Monoclinic SbAs2Se6 from first principles

The starting structure is a calculated one from the Alexandria database (agm003500126).

Method
PBEsol: plane-wave DFT (our DFT code), gave the structure
HSE06: hybrid DFT (our DFT code), at the PBEsol geometry
PET-MAD-S 1.6: machine-learned potential, relaxed for itself
HSEsol: hybrid DFT (our DFT code), at the PBEsol geometry

Computing times, on virtual CPUs of a shared AMD EPYC server
Method | k-points | One run
PBEsol (our DFT code) | 4×4×5 | 69 s on 2 CPUs
r2SCAN (VASP) | 4×4×5 | not given
HSE06 (our DFT code) | 4×4×5 | 64 s on 12 CPUs
HSEsol (our DFT code) | 4×4×5 | 1.9 min on 12 CPUs
PET-MAD-S 1.6 | n/a | under 1 s on 1 CPU
One run is the wall time to compute the 18-atom cell from scratch, at fixed geometry with those k-points, plus any analysis of its bands, orbitals and charges, which differs between methods.

HSE06 tends to make a metal's bands too wide and its moments too large, so a GGA is often nearer to measurement. HSEsol tends to make a metal's bands too wide and its moments too large, so a GGA is often nearer to measurement. HSEsol is HSE06's screened hybrid on PBEsol in place of PBE. The density of states is a broadened average over interpolated bands, and can be 20% or more from the value at the Fermi level itself.

Structure
data_SbAs2Se6
_symmetry_space_group_name_H-M 'C2/c'
_symmetry_Int_Tables_number 15
_cell_length_a 13.744
_cell_length_b 10.416
_cell_length_c 6.861
_cell_angle_alpha 90
_cell_angle_beta 118.16
_cell_angle_gamma 90
loop_
_atom_site_label
_atom_site_fract_x
_atom_site_fract_y
_atom_site_fract_z
As1 0.2885 0.0769 0.0534
Se1 0.0674 0.4214 0.1083
Se2 0.1366 0.1056 0.2058
Se3 0.3443 0.2705 0.2927
Sb1 0 0.0827 0.75

Stability
At 0 K, PBEsol finds no imaginary vibration at the zone centre, though PET-MAD-S 1.6 finds it unstable, with imaginary vibration at the zone centre (down to 41i cm⁻¹).

Properties
Property | Method and value
Formation energy (eV/atom) | PBEsol gives −0.057, PET-MAD-S 1.6 gives −0.039
Volume per atom (Å³) | PBEsol gives 24.06, PET-MAD-S 1.6 gives 25.68
Bulk modulus (GPa) | PBEsol gives 34
Density of states within 0.4 eV of E_F (states/eV per atom) | PBEsol gives 0.31, HSE06 gives 0.22, HSEsol gives 0.23
Shear modulus (GPa) | PBEsol gives 20
Debye temperature from elasticity (K) | PBEsol gives 212
Highest phonon at Γ (cm⁻¹) | PBEsol gives 233, PET-MAD-S 1.6 gives 229

It has no band gap in PBEsol, and the states at the Fermi level are mainly Se p. It has none in HSE06 or HSEsol either.